Relaxed structures from a DFT study of interstitial P in ZrO2 (Pca21)

They can include metastable forms and reference structures, such as a clean host or a free molecule. Learned potentials proposed many of the starting structures, and made any amorphous part.

A periodic cell (O64PZr32, charge -3), relaxed in r2SCAN:
97
Lattice="10.5722 0 0 5.2861 -10.1442 0 5.2861 0 -10.1948" pbc="T T T"
Zr 8.127 -1.146 -10.166
Zr 10.79 -8.965 -10.117
P 13.33 -8.588 -9.995
O 9.678 -0.265 -9.034
O 19.968 -9.976 -8.939
O 11.925 -5.316 -8.925
O 17.231 -5.309 -8.928
O 9.305 -4.909 -8.922
O 14.599 -4.851 -8.941
O 12.115 -0.175 -8.916
O 6.664 -0.412 -8.778
O 11.305 -2.956 -8.374
O 8.65 -2.319 -8.353
O 13.912 -2.21 -8.353
O 16.448 -8.018 -8.345
O 8.557 -7.234 -8.329
O 5.946 -2.981 -8.334
O 11.114 -8.053 -8.16
O 13.788 -7.007 -7.965
Zr 18.356 -8.971 -7.669
Zr 7.733 -3.936 -7.658
Zr 13.067 -3.944 -7.663
Zr 12.967 -8.918 -7.562
Zr 15.657 -6.267 -7.636
Zr 10.371 -6.244 -7.64
Zr 10.5 -1.305 -7.587
Zr 5.114 -1.234 -7.633
O 9.139 -9.968 -6.405
O 14.423 -9.995 -6.449
O 11.8 -5.274 -6.363
O 9.149 -4.893 -6.366
O 11.822 -0.218 -6.376
O 6.495 -5.293 -6.344
O 14.46 -4.83 -6.335
O 6.474 -0.18 -6.307
O 7.234 -7.97 -5.875
O 12.484 -2.874 -5.865
O 9.873 -7.241 -5.81
O 15.182 -7.246 -5.767
O 7.226 -2.893 -5.83
O 4.591 -2.205 -5.796
O 9.859 -2.214 -5.753
O 12.516 -7.969 -5.67
Zr 16.026 -8.989 -5.163
Zr 10.708 -8.943 -5.075
Zr 8.087 -6.287 -5.094
Zr 13.439 -6.255 -5.08
Zr 5.456 -3.919 -5.073
Zr 10.759 -3.917 -5.074
Zr 8.076 -1.185 -5.117
Zr 13.393 -1.187 -5.103
O 9.384 -10.014 -3.899
O 14.636 -9.969 -3.876
O 6.761 -5.295 -3.789
O 12.037 -5.261 -3.82
O 9.363 -4.887 -3.827
O 14.687 -4.912 -3.797
O 6.731 -0.194 -3.812
O 12.006 -0.222 -3.817
O 16.521 -8.009 -3.479
O 8.723 -7.338 -3.372
O 6.027 -2.9 -3.32
O 11.289 -2.904 -3.263
O 3.366 -2.239 -3.34
O 8.627 -2.166 -3.264
O 11.284 -7.978 -3.229
O 13.943 -7.265 -3.201
Zr 13.06 -8.97 -2.551
Zr 10.427 -6.256 -2.55
Zr 5.154 -1.189 -2.61
Zr 10.422 -1.174 -2.585
Zr 7.719 -8.896 -2.469
Zr 7.762 -3.862 -2.545
Zr 13.107 -3.895 -2.527
Zr 5.226 -6.371 -2.44
O 9.225 -10.121 -1.459
O 6.825 -7.305 -1.452
O 14.445 -9.952 -1.308
O 11.812 -5.226 -1.294
O 3.834 -4.957 -1.26
O 6.431 -5.018 -1.281
O 9.153 -4.846 -1.307
O 1.157 -0.207 -1.28
O 6.514 -0.215 -1.277
O 4.528 -2.291 -0.85
O 12.508 -7.993 -0.706
O 10.015 -7.106 -0.738
O 1.933 -2.875 -0.709
O 7.223 -2.825 -0.702
O 9.876 -2.192 -0.733
O 4.525 -7.291 -0.575
Zr 10.689 -8.983 -0.004
Zr 13.328 -6.278 -0.01
Zr 8.044 -6.181 -0.017
Zr 5.378 -3.857 0
Zr 10.738 -3.883 -0.026
Zr 8.111 -1.158 -0.028

A periodic cell (O64PZr32, charge -1), relaxed in r2SCAN:
97
Lattice="10.5722 0 0 5.2861 -10.1442 0 5.2861 0 -10.1948" pbc="T T T"
Zr 13.358 -6.305 -10.185
O 19.888 -10.116 -9.153
O 6.746 -0.156 -8.976
O 14.664 -9.974 -8.922
O 11.989 -5.245 -8.907
O 17.236 -5.227 -8.948
O 14.628 -4.911 -8.921
O 9.325 -4.819 -8.922
O 12.008 -0.204 -8.931
O 11.309 -7.787 -8.662
O 16.567 -7.97 -8.368
O 8.486 -7.062 -8.39
O 11.289 -2.896 -8.363
O 6.019 -2.844 -8.393
O 13.938 -2.213 -8.378
O 13.906 -7.299 -8.331
O 8.647 -2.166 -8.337
Zr 18.397 -8.931 -7.682
Zr 15.709 -6.267 -7.662
Zr 7.738 -3.872 -7.672
Zr 13.082 -3.885 -7.667
Zr 10.462 -1.18 -7.664
Zr 5.143 -1.121 -7.656
Zr 13.086 -9.036 -7.59
Zr 10.346 -6.138 -7.551
P 10.391 -8.622 -7.493
O 14.511 -9.958 -6.393
O 6.519 -5.277 -6.39
O 11.828 -5.27 -6.364
O 14.459 -4.891 -6.38
O 9.16 -4.829 -6.363
O 11.839 -0.19 -6.392
O 9.144 -10.019 -6.291
O 6.669 -0.407 -6.3
O 7.311 -7.963 -5.825
O 15.215 -7.248 -5.807
O 7.273 -2.972 -5.769
O 12.525 -2.909 -5.82
O 4.599 -2.221 -5.826
O 9.92 -2.184 -5.795
O 12.639 -8.018 -5.734
O 9.971 -7 -5.366
Zr 16.07 -8.972 -5.13
Zr 8.101 -6.247 -5.055
Zr 13.416 -6.247 -5.105
Zr 5.471 -3.897 -5.114
Zr 10.755 -3.909 -5.09
Zr 8.142 -1.226 -5.1
Zr 13.396 -1.232 -5.089
Zr 10.827 -8.935 -5.028
O 14.674 -9.968 -3.874
O 12.018 -0.203 -3.852
O 9.384 -9.952 -3.795
O 6.699 -5.272 -3.804
O 12.009 -5.272 -3.821
O 14.646 -4.888 -3.826
O 9.329 -4.809 -3.778
O 6.747 -0.175 -3.797
O 6.002 -7.99 -3.282
O 13.937 -7.253 -3.284
O 6.001 -2.89 -3.264
O 11.313 -2.902 -3.289
O 3.365 -2.198 -3.25
O 11.306 -7.966 -3.171
O 8.581 -7.217 -3.162
O 8.629 -2.191 -3.239
Zr 7.802 -8.987 -2.577
Zr 13.083 -8.948 -2.556
Zr 5.134 -6.279 -2.565
Zr 10.383 -6.253 -2.577
Zr 10.412 -1.217 -2.612
Zr 7.763 -3.908 -2.535
Zr 13.067 -3.908 -2.546
Zr 5.145 -1.19 -2.549
O 14.458 -9.998 -1.377
O 9.163 -9.973 -1.264
O 6.501 -5.315 -1.259
O 11.775 -5.263 -1.292
O 3.882 -4.899 -1.278
O 9.132 -4.921 -1.252
O 1.251 -0.254 -1.336
O 6.523 -0.209 -1.273
O 7.227 -8.002 -0.774
O 4.545 -7.325 -0.796
O 9.867 -2.222 -0.783
O 12.534 -7.989 -0.695
O 9.873 -7.266 -0.692
O 7.227 -2.953 -0.71
O 1.958 -2.913 -0.715
O 4.607 -2.198 -0.711
Zr 5.452 -9.042 -0.183
Zr 8.076 -1.21 -0.057
Zr 10.748 -8.97 -0.002
Zr 13.354 -6.249 -0.015
Zr 5.459 -3.918 -0.002
Zr 10.717 -3.893 -0.008
Zr 2.833 -1.21 -0.001

A periodic cell (O64PZr32, charge +1), relaxed in r2SCAN:
97
Lattice="10.5722 0 0 5.2861 -10.1442 0 5.2861 0 -10.1948" pbc="T T T"
Zr 16.091 -8.927 -10.18
Zr 10.683 -8.994 -10.106
Zr 8.104 -1.167 -10.13
P 13.696 -8.473 -9.815
O 19.896 -9.962 -8.9
O 17.304 -5.278 -8.944
O 12.006 -5.247 -8.936
O 9.37 -4.906 -8.931
O 14.641 -4.848 -8.929
O 12.04 -0.166 -8.904
O 14.759 -10.126 -8.796
O 6.575 -0.439 -8.823
O 13.824 -7.329 -8.575
O 16.557 -7.941 -8.364
O 8.635 -7.279 -8.399
O 11.275 -2.909 -8.387
O 8.635 -2.26 -8.357
O 13.883 -2.203 -8.366
O 11.232 -8.036 -8.311
O 5.958 -2.993 -8.286
Zr 10.405 -6.277 -7.659
Zr 15.739 -6.233 -7.675
Zr 12.919 -9.159 -7.55
Zr 18.344 -8.964 -7.626
Zr 7.777 -3.917 -7.639
Zr 13.031 -3.885 -7.624
Zr 5.054 -1.261 -7.635
Zr 10.449 -1.266 -7.565
O 9.12 -9.991 -6.362
O 6.494 -5.307 -6.39
O 11.786 -5.286 -6.379
O 9.154 -4.92 -6.38
O 14.424 -4.927 -6.397
O 14.389 -10.009 -6.3
O 6.448 -0.251 -6.307
O 11.766 -0.181 -6.342
O 9.838 -7.288 -5.852
O 15.108 -7.303 -5.929
O 12.463 -2.876 -5.852
O 7.204 -7.975 -5.788
O 12.473 -7.972 -5.828
O 7.233 -2.937 -5.769
O 4.534 -2.242 -5.808
O 9.839 -2.231 -5.772
Zr 10.716 -8.951 -5.085
Zr 15.978 -8.961 -5.107
Zr 8.095 -6.276 -5.101
Zr 13.37 -6.281 -5.116
Zr 5.44 -3.915 -5.123
Zr 10.73 -3.919 -5.088
Zr 13.365 -1.209 -5.103
Zr 8.079 -1.222 -5.043
O 9.336 -9.952 -3.838
O 14.658 -9.956 -3.782
O 6.69 -5.273 -3.85
O 12.014 -5.245 -3.841
O 9.332 -4.88 -3.841
O 14.637 -4.891 -3.843
O 6.703 -0.178 -3.801
O 11.987 -0.209 -3.817
O 6.027 -7.95 -3.276
O 11.298 -7.937 -3.287
O 8.677 -7.266 -3.291
O 13.964 -7.277 -3.315
O 5.989 -2.864 -3.3
O 11.279 -2.874 -3.259
O 3.355 -2.177 -3.288
O 8.652 -2.139 -3.206
Zr 7.788 -8.984 -2.67
Zr 13.069 -8.969 -2.557
Zr 5.131 -6.257 -2.577
Zr 10.46 -6.227 -2.56
Zr 13.072 -3.877 -2.574
Zr 7.738 -3.838 -2.638
Zr 5.118 -1.174 -2.549
Zr 10.442 -1.161 -2.498
O 9.243 -4.638 -1.351
O 9.122 -9.983 -1.331
O 6.54 -5.206 -1.327
O 11.868 -5.191 -1.298
O 3.9 -4.88 -1.292
O 6.516 -0.199 -1.275
O 14.428 -9.933 -1.247
O 1.24 -0.036 -1.239
O 12.53 -7.912 -0.776
O 7.412 -7.741 -0.727
O 4.662 -7.267 -0.723
O 9.971 -6.971 -0.729
O 7.239 -2.903 -0.716
O 1.949 -2.814 -0.74
O 4.576 -2.179 -0.732
O 9.931 -2.093 -0.632
Zr 8.158 -5.837 -0.119
Zr 13.407 -6.242 -0.024
Zr 5.424 -3.858 -0.018
Zr 10.814 -3.827 -0.011
Zr 8.076 -1.176 -0.01

A periodic cell (O64PZr32, charge +3), relaxed in r2SCAN:
97
Lattice="10.5722 0 0 5.2861 -10.1442 0 5.2861 0 -10.1948" pbc="T T T"
Zr 10.633 -9.016 -10.175
Zr 13.432 -1.278 -10.183
Zr 13.282 -5.898 -10.104
Zr 8.026 -1.333 -10.087
Zr 16.365 -9.082 -10.044
O 14.804 -10.052 -8.92
O 19.966 -9.985 -8.881
O 17.258 -5.303 -8.934
O 11.92 -5.146 -8.877
O 9.339 -4.895 -8.924
O 14.607 -4.804 -8.939
O 6.672 -0.282 -8.89
O 12.157 -0.19 -8.863
O 11.285 -7.936 -8.462
O 8.656 -7.282 -8.403
O 6.032 -2.909 -8.418
O 11.302 -2.825 -8.412
O 8.653 -2.252 -8.378
O 16.628 -7.986 -8.263
O 13.955 -2.2 -8.338
O 13.811 -7.073 -8.198
Zr 13.038 -8.946 -7.702
Zr 15.667 -6.27 -7.655
Zr 10.408 -6.273 -7.64
Zr 7.748 -3.949 -7.639
Zr 13.045 -3.844 -7.585
Zr 5.162 -1.229 -7.624
Zr 10.447 -1.21 -7.59
Zr 18.437 -8.941 -7.532
O 14.412 -9.959 -6.392
O 6.514 -5.312 -6.373
O 11.782 -5.257 -6.366
O 9.146 -4.907 -6.37
O 14.456 -4.87 -6.375
O 6.515 -0.182 -6.369
O 11.807 -0.197 -6.376
O 9.187 -9.999 -6.317
O 9.831 -7.304 -5.867
O 12.464 -7.963 -5.835
O 15.152 -7.261 -5.831
O 7.197 -2.903 -5.845
O 12.471 -2.885 -5.811
O 4.574 -2.226 -5.798
O 9.84 -2.196 -5.812
O 7.252 -8.034 -5.692
Zr 15.952 -8.994 -5.16
Zr 13.374 -6.283 -5.153
Zr 10.742 -8.974 -5.095
Zr 8.083 -6.267 -5.097
Zr 5.445 -3.937 -5.121
Zr 10.702 -3.898 -5.111
Zr 8.066 -1.192 -5.126
Zr 13.391 -1.224 -5.104
O 11.919 -0.269 -3.886
O 9.319 -9.98 -3.767
O 14.609 -9.966 -3.825
O 6.694 -5.277 -3.81
O 11.956 -5.304 -3.847
O 9.332 -4.894 -3.837
O 14.608 -4.892 -3.834
O 6.69 -0.207 -3.822
O 5.952 -7.963 -3.325
O 8.677 -7.275 -3.283
O 13.903 -7.271 -3.299
O 5.997 -2.901 -3.279
O 11.261 -2.927 -3.257
O 3.345 -2.205 -3.263
O 8.619 -2.203 -3.274
O 11.262 -7.986 -3.238
Zr 7.652 -8.976 -2.834
Zr 10.45 -6.234 -2.655
Zr 13.062 -8.981 -2.584
Zr 5.087 -6.254 -2.57
Zr 7.765 -3.899 -2.58
Zr 13.04 -3.921 -2.601
Zr 5.151 -1.252 -2.598
Zr 10.395 -1.202 -2.564
O 14.396 -9.987 -1.253
O 11.776 -5.334 -1.284
O 6.464 -5.232 -1.251
O 9.188 -4.961 -1.298
O 3.855 -4.866 -1.28
O 6.518 -0.263 -1.26
O 1.195 -0.094 -1.311
O 8.966 -9.677 -1.132
O 7.28 -7.783 -0.923
O 4.581 -7.294 -0.765
O 1.944 -2.933 -0.754
O 4.551 -2.089 -0.753
O 12.487 -7.931 -0.745
O 7.246 -2.954 -0.707
O 9.895 -2.216 -0.73
O 9.593 -7.517 -0.318
P 8.395 -8.572 -0.109
Zr 13.409 -6.233 -0.008
Zr 10.77 -3.918 -0.021
Zr 5.387 -3.823 -0.003

A periodic cell (O64PZr32, charge +5), relaxed in r2SCAN:
97
Lattice="10.5722 0 0 5.2861 -10.1442 0 5.2861 0 -10.1948" pbc="T T T"
Zr 16.55 -9.022 -10.184
Zr 18.738 -6.183 -10.18
Zr 7.98 -1.275 -10.181
Zr 10.635 -8.989 -10.129
P 14.025 -8.433 -10.096
O 14.512 -9.591 -9.055
O 19.927 -9.984 -8.872
O 11.948 -5.173 -8.889
O 17.306 -5.236 -8.925
O 14.617 -4.926 -8.924
O 9.35 -4.835 -8.916
O 6.706 -0.153 -8.892
O 12.058 -0.213 -8.883
O 13.781 -7.437 -8.767
O 16.656 -7.945 -8.377
O 8.652 -7.26 -8.387
O 6.04 -2.858 -8.419
O 11.277 -2.852 -8.365
O 13.955 -2.227 -8.367
O 8.647 -2.085 -8.389
O 11.236 -7.952 -8.309
Zr 15.768 -6.244 -7.661
Zr 10.376 -6.249 -7.617
Zr 7.783 -3.86 -7.645
Zr 13.046 -3.85 -7.58
Zr 5.12 -1.224 -7.615
Zr 10.44 -1.234 -7.569
Zr 18.403 -8.938 -7.538
Zr 12.899 -8.975 -7.443
O 14.394 -10.022 -6.417
O 6.503 -5.284 -6.398
O 11.798 -5.277 -6.36
O 9.132 -4.892 -6.365
O 14.457 -4.914 -6.396
O 11.769 -0.172 -6.361
O 9.133 -9.983 -6.286
O 6.449 -0.187 -6.325
O 15.02 -7.364 -6.048
O 7.182 -7.96 -5.759
O 9.816 -7.282 -5.801
O 7.199 -2.897 -5.84
O 12.484 -2.894 -5.807
O 4.552 -2.225 -5.817
O 9.857 -2.221 -5.846
O 12.426 -7.956 -5.736
Zr 15.965 -8.965 -5.145
Zr 8.081 -6.251 -5.086
Zr 13.381 -6.24 -5.114
Zr 5.434 -3.916 -5.127
Zr 10.712 -3.918 -5.101
Zr 8.069 -1.223 -5.094
Zr 13.368 -1.228 -5.067
Zr 10.668 -8.962 -5.015
O 14.635 -9.978 -3.851
O 11.943 -0.227 -3.856
O 6.683 -5.26 -3.832
O 11.956 -5.309 -3.828
O 9.333 -4.897 -3.832
O 14.6 -4.883 -3.848
O 6.695 -0.207 -3.829
O 9.312 -9.978 -3.717
O 5.991 -7.948 -3.287
O 13.969 -7.285 -3.35
O 6.003 -2.885 -3.288
O 11.28 -2.91 -3.276
O 8.643 -2.19 -3.275
O 11.275 -8.004 -3.168
O 8.649 -7.263 -3.213
O 3.362 -2.196 -3.229
Zr 7.684 -8.986 -2.71
Zr 13.129 -9.002 -2.64
Zr 5.1 -6.239 -2.573
Zr 10.448 -6.244 -2.618
Zr 7.778 -3.883 -2.61
Zr 13.032 -3.914 -2.594
Zr 5.17 -1.246 -2.58
Zr 10.425 -1.194 -2.557
O 14.46 -9.965 -1.264
O 11.799 -5.331 -1.263
O 6.484 -5.226 -1.298
O 9.208 -4.889 -1.31
O 3.883 -4.831 -1.279
O 6.623 -0.281 -1.301
O 1.232 -0.124 -1.277
O 9.047 -9.602 -1.087
O 12.662 -7.932 -0.783
O 4.683 -7.23 -0.716
O 7.252 -2.967 -0.691
O 1.94 -2.925 -0.75
O 9.91 -2.204 -0.723
O 4.57 -2.017 -0.691
O 7.377 -7.959 -0.587
O 9.826 -7.419 -0.497
Zr 7.969 -5.865 -0.015
Zr 10.769 -3.917 -0.01
Zr 5.398 -3.792 -0.006
Zr 8.176 -1.281 -0.007

A periodic cell (O64PZr32, charge -2, atomic moments summing to 0.8 μB), relaxed in r2SCAN:
97
Lattice="10.5722 0 0 5.2861 -10.1442 0 5.2861 0 -10.1948" pbc="T T T"
P 13.214 -8.484 -10.164
Zr 13.384 -6.082 -10.162
Zr 10.683 -3.867 -10.18
Zr 10.71 -9.009 -10.127
O 14.702 -10.106 -8.901
O 19.892 -9.975 -8.924
O 11.943 -5.284 -8.895
O 17.253 -5.288 -8.92
O 9.319 -4.905 -8.909
O 14.622 -4.824 -8.911
O 11.984 -0.197 -8.94
O 6.617 -0.394 -8.842
O 16.482 -7.992 -8.373
O 8.645 -2.263 -8.383
O 8.57 -7.251 -8.33
O 5.96 -2.964 -8.326
O 11.286 -2.921 -8.349
O 13.891 -2.191 -8.337
O 11.138 -8.057 -8.197
O 13.841 -7.063 -8.027
Zr 18.318 -8.982 -7.677
Zr 13.006 -8.956 -7.622
Zr 10.381 -6.264 -7.634
Zr 15.681 -6.263 -7.625
Zr 7.749 -3.917 -7.65
Zr 13.053 -3.915 -7.625
Zr 5.105 -1.229 -7.637
Zr 10.426 -1.242 -7.635
O 9.141 -9.971 -6.399
O 14.424 -9.984 -6.391
O 11.795 -5.282 -6.354
O 9.147 -4.902 -6.362
O 11.807 -0.229 -6.392
O 6.51 -5.287 -6.341
O 14.456 -4.851 -6.325
O 6.495 -0.196 -6.342
O 7.235 -7.985 -5.871
O 9.879 -7.254 -5.806
O 15.194 -7.256 -5.771
O 7.235 -2.903 -5.816
O 12.507 -2.901 -5.819
O 4.602 -2.211 -5.793
O 9.87 -2.21 -5.795
O 12.53 -7.988 -5.725
Zr 16.021 -9 -5.152
Zr 10.73 -8.958 -5.104
Zr 8.095 -6.297 -5.096
Zr 13.437 -6.282 -5.084
Zr 5.457 -3.931 -5.068
Zr 10.749 -3.914 -5.085
Zr 8.086 -1.193 -5.112
Zr 13.4 -1.2 -5.114
O 9.375 -10 -3.886
O 14.642 -9.979 -3.844
O 6.763 -5.315 -3.782
O 12.042 -5.272 -3.823
O 9.367 -4.898 -3.826
O 14.702 -4.94 -3.783
O 6.722 -0.208 -3.822
O 12.003 -0.243 -3.839
O 5.976 -8.006 -3.451
O 8.723 -7.337 -3.351
O 6.02 -2.927 -3.293
O 11.288 -2.917 -3.257
O 3.378 -2.238 -3.319
O 8.632 -2.188 -3.269
O 11.297 -7.979 -3.249
O 13.956 -7.277 -3.205
Zr 7.757 -8.968 -2.577
Zr 13.061 -8.977 -2.552
Zr 10.445 -6.254 -2.559
Zr 7.768 -3.885 -2.552
Zr 5.165 -1.202 -2.604
Zr 10.414 -1.201 -2.573
Zr 13.113 -3.919 -2.547
Zr 5.232 -6.377 -2.444
O 3.952 0.001 -1.435
O 14.434 -9.969 -1.29
O 6.903 -7.437 -1.343
O 11.836 -5.228 -1.292
O 6.465 -5.078 -1.262
O 3.858 -4.931 -1.251
O 9.19 -4.816 -1.303
O 1.169 -0.21 -1.302
O 6.513 -0.202 -1.284
O 4.56 -2.242 -0.759
O 12.509 -7.994 -0.706
O 10.041 -7.079 -0.722
O 1.94 -2.871 -0.723
O 7.224 -2.845 -0.71
O 9.874 -2.178 -0.702
O 4.532 -7.289 -0.605
Zr 10.679 -8.952 -0.036
Zr 13.343 -6.273 -0.003
Zr 10.757 -3.877 -0.021
Zr 2.802 -1.159 -0.012
Zr 8.078 -1.173 -0.017

A periodic cell (O64PZr32, atomic moments summing to 0.7 μB), relaxed in r2SCAN:
97
Lattice="10.5722 0 0 5.2861 -10.1442 0 5.2861 0 -10.1948" pbc="T T T"
O 19.953 -9.945 -9.029
O 17.228 -5.226 -8.955
O 6.744 -0.15 -8.966
O 14.675 -9.975 -8.916
O 11.969 -5.262 -8.915
O 14.614 -4.893 -8.926
O 9.325 -4.791 -8.933
O 12.026 -0.184 -8.917
O 11.24 -7.833 -8.625
O 16.542 -7.957 -8.37
O 8.476 -7.037 -8.388
O 6.018 -2.861 -8.388
O 11.303 -2.889 -8.376
O 13.953 -2.173 -8.37
O 13.881 -7.299 -8.349
O 8.639 -2.162 -8.329
Zr 15.689 -6.252 -7.662
Zr 7.734 -3.874 -7.668
Zr 13.076 -3.881 -7.673
Zr 10.457 -1.187 -7.655
Zr 13.109 -9.049 -7.602
Zr 18.319 -8.894 -7.643
Zr 10.333 -6.089 -7.605
Zr 5.174 -1.178 -7.609
P 10.319 -8.665 -7.513
O 14.497 -9.964 -6.376
O 6.514 -5.285 -6.393
O 11.813 -5.257 -6.384
O 14.446 -4.894 -6.382
O 9.164 -4.839 -6.374
O 11.808 -0.178 -6.379
O 9.121 -10.04 -6.321
O 6.669 -0.409 -6.281
O 7.275 -7.963 -5.799
O 12.587 -8.008 -5.802
O 15.191 -7.257 -5.818
O 7.274 -2.978 -5.768
O 12.526 -2.905 -5.833
O 4.607 -2.232 -5.814
O 9.919 -2.193 -5.799
O 9.961 -7.07 -5.461
Zr 16.042 -8.971 -5.1
Zr 8.114 -6.252 -5.066
Zr 13.401 -6.263 -5.117
Zr 5.474 -3.915 -5.104
Zr 10.759 -3.91 -5.088
Zr 8.148 -1.242 -5.086
Zr 13.387 -1.233 -5.087
Zr 10.83 -8.974 -5.029
O 9.388 -9.966 -3.805
O 14.672 -9.983 -3.84
O 6.706 -5.286 -3.81
O 12.011 -5.278 -3.832
O 14.644 -4.9 -3.832
O 9.339 -4.836 -3.797
O 6.752 -0.188 -3.786
O 12.02 -0.206 -3.848
O 13.94 -7.273 -3.305
O 6.007 -2.902 -3.255
O 11.318 -2.905 -3.288
O 3.373 -2.202 -3.254
O 5.999 -8.004 -3.248
O 11.312 -7.978 -3.2
O 8.602 -7.229 -3.188
O 8.65 -2.208 -3.234
Zr 7.818 -8.99 -2.586
Zr 5.132 -6.277 -2.569
Zr 10.4 -6.261 -2.58
Zr 13.075 -3.912 -2.552
Zr 10.423 -1.229 -2.592
Zr 13.086 -8.956 -2.541
Zr 7.772 -3.915 -2.546
Zr 5.155 -1.196 -2.542
O 9.173 -9.967 -1.264
O 14.466 -9.996 -1.324
O 6.518 -5.295 -1.268
O 11.789 -5.266 -1.301
O 3.893 -4.894 -1.284
O 9.152 -4.904 -1.263
O 1.276 -0.257 -1.341
O 6.534 -0.211 -1.259
O 7.236 -7.989 -0.767
O 4.548 -7.31 -0.798
O 12.527 -7.98 -0.704
O 9.876 -7.26 -0.704
O 1.964 -2.914 -0.713
O 7.246 -2.912 -0.707
O 4.607 -2.191 -0.709
O 9.889 -2.19 -0.735
Zr 5.484 -9.022 -0.224
Zr 10.748 -8.97 -0.012
Zr 8.089 -6.289 -0.003
Zr 13.351 -6.246 -0.025
Zr 5.472 -3.902 -0.024
Zr 10.731 -3.901 -0.022
Zr 2.834 -1.21 0
Zr 8.102 -1.205 -0.013

A periodic cell (O64PZr32, charge +2, atomic moments summing to 0.7 μB), relaxed in r2SCAN:
97
Lattice="10.5722 0 0 5.2861 -10.1442 0 5.2861 0 -10.1948" pbc="T T T"
Zr 16.166 -8.99 -10.172
Zr 10.647 -8.995 -10.118
Zr 8.112 -1.163 -10.145
P 13.646 -8.389 -9.884
O 19.902 -9.971 -8.894
O 17.311 -5.269 -8.932
O 11.996 -5.23 -8.919
O 9.371 -4.908 -8.926
O 14.647 -4.841 -8.929
O 12.052 -0.171 -8.906
O 14.763 -10.089 -8.804
O 6.605 -0.39 -8.835
O 13.831 -7.317 -8.646
O 16.568 -7.939 -8.375
O 8.65 -7.29 -8.403
O 11.279 -2.894 -8.384
O 8.641 -2.242 -8.375
O 13.896 -2.2 -8.353
O 11.257 -8.023 -8.336
O 5.976 -2.973 -8.296
Zr 10.407 -6.28 -7.651
Zr 15.752 -6.226 -7.669
Zr 18.352 -8.96 -7.611
Zr 7.788 -3.906 -7.635
Zr 13.034 -3.873 -7.607
Zr 5.073 -1.256 -7.634
Zr 10.449 -1.254 -7.568
Zr 12.941 -9.157 -7.548
O 9.133 -9.988 -6.357
O 6.498 -5.303 -6.387
O 11.788 -5.285 -6.37
O 9.153 -4.921 -6.375
O 14.43 -4.926 -6.396
O 14.392 -10.015 -6.303
O 6.466 -0.242 -6.318
O 11.772 -0.181 -6.346
O 15.094 -7.316 -5.958
O 7.204 -7.972 -5.788
O 12.473 -7.974 -5.848
O 9.838 -7.29 -5.847
O 7.233 -2.935 -5.771
O 12.468 -2.883 -5.832
O 4.541 -2.234 -5.807
O 9.84 -2.235 -5.783
Zr 10.715 -8.953 -5.085
Zr 15.977 -8.96 -5.11
Zr 8.093 -6.273 -5.099
Zr 13.368 -6.277 -5.12
Zr 5.438 -3.915 -5.121
Zr 10.724 -3.922 -5.085
Zr 13.368 -1.208 -5.101
Zr 8.084 -1.229 -5.038
O 9.33 -9.954 -3.831
O 14.658 -9.959 -3.783
O 6.688 -5.269 -3.845
O 11.996 -5.267 -3.827
O 9.333 -4.894 -3.836
O 14.626 -4.889 -3.842
O 6.702 -0.178 -3.805
O 11.981 -0.215 -3.822
O 6.023 -7.945 -3.287
O 11.293 -7.946 -3.274
O 8.672 -7.264 -3.278
O 13.961 -7.284 -3.326
O 5.996 -2.859 -3.298
O 11.276 -2.886 -3.252
O 3.354 -2.179 -3.272
O 8.657 -2.146 -3.205
Zr 7.774 -8.987 -2.687
Zr 13.077 -8.974 -2.567
Zr 5.12 -6.253 -2.578
Zr 10.444 -6.242 -2.563
Zr 13.058 -3.886 -2.571
Zr 7.74 -3.839 -2.637
Zr 5.12 -1.175 -2.561
Zr 10.447 -1.166 -2.504
O 9.254 -4.681 -1.352
O 9.155 -9.908 -1.298
O 6.512 -5.191 -1.325
O 11.834 -5.239 -1.277
O 3.881 -4.877 -1.285
O 6.539 -0.225 -1.274
O 14.428 -9.942 -1.246
O 1.251 -0.025 -1.241
O 12.519 -7.934 -0.761
O 7.358 -7.701 -0.752
O 4.641 -7.271 -0.735
O 9.857 -7.121 -0.676
O 7.261 -2.936 -0.696
O 1.96 -2.824 -0.736
O 4.587 -2.15 -0.732
O 9.939 -2.1 -0.637
Zr 8.119 -5.781 -0.103
Zr 13.406 -6.242 -0.015
Zr 5.408 -3.844 -0.007
Zr 10.82 -3.829 -0.006
Zr 8.095 -1.206 -0.004
